Tetragonal ScNbGa from first principles

ScNbGa was built from ScNbGe (P4/nmm) by replacing Ge by Ga.

We optimised the atoms and lattice with plane-wave r2SCAN in our DFT code, keeping the symmetry. For comparison we relaxed it with the hybrid HSE06 (our DFT code).

Computing times, on virtual CPUs of a shared AMD EPYC server
Method | k-points | One run
r2SCAN (our DFT code) | 10×10×5 | 30 s on 1 CPU
r2SCAN+D3(BJ) (our DFT code) | 10×10×5 | 18 s on 1 CPU
OFR2 (VASP) | 10×10×5 | not given
HSE06 (our DFT code) | 8×8×4 | 53 s on 4 CPUs
PBEsol+DMFT (w2dynamics) | 10×10×6 | not given
One run is the wall time to compute the 6-atom cell from scratch, at fixed geometry with those k-points, plus any analysis of its bands, orbitals and charges, which differs between methods. DMFT's k-points and times are for primitive cells, which can have fewer atoms, and one run covers its bands and all the iterations of its loop.

The plasma energy is the unscreened one, from the bands' slopes on the Fermi surface, which was sampled on a fine grid of its own, and not on the k-mesh. It is not the plasmon's energy, which is shifted by transitions between bands. Among metals that have been measured, Drude fits to optical data mostly come within 10% of such values for simple and noble metals. They are up to about 40% lower for transition metals and their compounds, and lower still for strongly correlated ones. The mean over directions is a root mean square, and can be far from the value in any one direction: here the values in the basal plane and along c differ by a factor of up to 4.2. The product ρλ of resistivity and mean free path follows from the Fermi surface alone, which was sampled on a fine grid of its own, and not on the k-mesh. It assumes one mean free path λ for all electrons, and gives neither ρ nor λ by itself. The smaller it is, the less resistivity a thin film's or wire's surfaces add. As a guide to real films it is rough: among metals that have been measured, fits to resistivity against thickness match it for some, and are larger for most, at times tenfold. The mean over directions is a harmonic one, and can be far from the value in any one direction: here the values in the basal plane and along c differ more than tenfold. HSE06 tends to make a metal's bands too wide and its moments too large, so a GGA is often nearer to measurement.

The crystal is tetragonal (P4/nmm). Its primitive cell in extended XYZ format, in Å:
6
Lattice="3.9178 0 0 0 3.9178 0 0 0 7.5675" pbc="T T T"
Sc 1.959 0 2.605
Sc 0 1.959 4.962
Ga 1.959 0 5.545
Ga 0 1.959 2.023
Nb 0 0 0
Nb 1.959 1.959 0

At 0 K, PBEsol in our DFT code finds almost no stiffness against one strain.

Property | Method and value
Formation energy (eV/atom) | r2SCAN gives −0.503, HSE06 gives −0.510
Volume per atom (Å³) | r2SCAN gives 19.36, HSE06 gives 19.39
Drude plasma energy (mean over directions), in eV | r2SCAN gives 3.83
Resistivity times mean free path, ρλ (mean over directions), in 10⁻¹⁶ Ω m² | r2SCAN gives 20.4

It has no band gap in r2SCAN, and the states at the Fermi level are mainly Sc d and Nb d. It has none in HSE06 either. Dynamical mean-field theory (PBEsol+DMFT in w2dynamics; U = 3 eV and J = 0.48 eV on Nb d) describes the paramagnet at 600 K. Such results depend on U and J. The paramagnet is a Fermi liquid. It has a mass enhancement of 1.0 and no large unscreened d moment.